Relaxed structures: SrPd2Ge2

In SrPd2Ge2, one Sr atom in 5 was replaced by K, Ba or Ta. All runs used one cell of 25 atoms, in which the atoms and the lattice relaxed.

K substituting for Sr in SrPd2Ge2 (I4/mmm), 1 in 5, relaxed in r2SCAN (VASP):
{"group": "I4/m", "cell": {"a": 9.811, "c": 10.39}, "sites": [["Ge", "4e", 0, 0, 0.3721], ["Ge", "16i", 0.0998, 0.6995, 0.1309], ["K", "2a", 0, 0, 0], ["Pd", "4d", 0, 0.5, 0.25], ["Pd", "16i", 0.1005, 0.1996, 0.2513], ["Sr", "8h", 0.1016, 0.6991, 0.5]]}

K substituting for Sr in SrPd2Ge2 (I4/mmm), 1 in 5, relaxed in PBEsol (GPAW):
{"group": "I4/m", "cell": {"a": 9.737, "c": 10.292}, "sites": [["Ge", "4e", 0, 0, 0.372], ["Ge", "16i", 0.0994, 0.6998, 0.1298], ["K", "2a", 0, 0, 0], ["Pd", "4d", 0, 0.5, 0.25], ["Pd", "16i", 0.1008, 0.1999, 0.2514], ["Sr", "8h", 0.1011, 0.6994, 0.5]]}

Ba substituting for Sr in SrPd2Ge2 (I4/mmm), 1 in 5, relaxed in r2SCAN (VASP):
{"group": "I4/m", "cell": {"a": 9.876, "c": 10.388}, "sites": [["Ba", "2a", 0, 0, 0], ["Ge", "4e", 0, 0, 0.3713], ["Ge", "16i", 0.099, 0.6995, 0.1321], ["Pd", "4d", 0, 0.5, 0.25], ["Pd", "16i", 0.1009, 0.2009, 0.253], ["Sr", "8h", 0.1008, 0.6997, 0.5]]}

Ba substituting for Sr in SrPd2Ge2 (I4/mmm), 1 in 5, relaxed in PBEsol (GPAW):
{"group": "I4/m", "cell": {"a": 9.803, "c": 10.283}, "sites": [["Ba", "2a", 0, 0, 0], ["Ge", "4e", 0, 0, 0.3712], ["Ge", "16i", 0.0986, 0.7001, 0.1309], ["Pd", "4d", 0, 0.5, 0.25], ["Pd", "16i", 0.1012, 0.2012, 0.2532], ["Sr", "8h", 0.1006, 0.6997, 0.5]]}

Ta substituting for Sr in SrPd2Ge2 (I4/mmm), 1 in 5, relaxed in r2SCAN (VASP):
25
Lattice="2.2009 -6.487 5.0878 6.5282 2.1375 -5.0878 6.5282 2.1375 5.0878" pbc="T T T"
Pd 6.576 0.007 -2.628
Pd 8.682 2.1 -2.597
Ge 6.538 2.113 -1.299
Sr 4.396 -0.037 -0.002
Sr 8.748 -0.022 -0.002
Ge 10.905 -2.217 1.247
Ge 10.93 2.219 1.246
Ge 2.199 -2.207 1.269
Ge 6.608 -2.224 1.255
Ge 6.538 2.113 1.296
Pd 8.778 -2.275 2.461
Pd 4.376 -2.117 2.544
Pd 10.905 0.021 2.54
Pd 6.553 -4.327 2.563
Pd 6.576 0.007 2.625
Pd 8.682 2.1 2.594
Ge 4.376 -4.354 3.838
Ge 8.728 -0.07 3.816
Ge 13.137 -0.086 3.83
Ge 4.401 0.082 3.839
Sr 6.539 -2.186 5.086
Sr 10.862 -2.178 5.086
Ta 14.635 -2.176 5.086
Pd 6.553 -4.327 7.609
Pd 8.778 -2.275 7.711

Ta substituting for Sr in SrPd2Ge2 (I4/mmm), 1 in 5, relaxed in PBEsol (GPAW):
25
Lattice="2.1711 -6.433 5.0592 6.4588 2.1262 -5.0592 6.4588 2.1262 5.0592" pbc="T T T"
Pd 6.489 0.006 -2.603
Pd 8.585 2.093 -2.588
Ge 6.469 2.103 -1.283
Sr 4.339 -0.03 -0.002
Sr 8.647 -0.014 -0.002
Ge 6.527 -2.187 1.248
Ge 10.784 -2.189 1.243
Ge 10.797 2.2 1.243
Ge 2.162 -2.184 1.256
Ge 6.469 2.103 1.28
Pd 6.488 -4.28 2.535
Pd 8.672 -2.239 2.458
Pd 4.323 -2.105 2.531
Pd 10.782 0.021 2.525
Pd 6.489 0.006 2.6
Pd 8.585 2.093 2.585
Ge 4.325 -4.315 3.813
Ge 8.621 -0.058 3.8
Ge 12.986 -0.061 3.809
Ge 4.338 0.074 3.813
Sr 6.462 -2.165 5.058
Sr 10.753 -2.151 5.058
Ta 14.586 -2.163 5.058
Pd 6.488 -4.28 7.58
Pd 8.672 -2.239 7.658
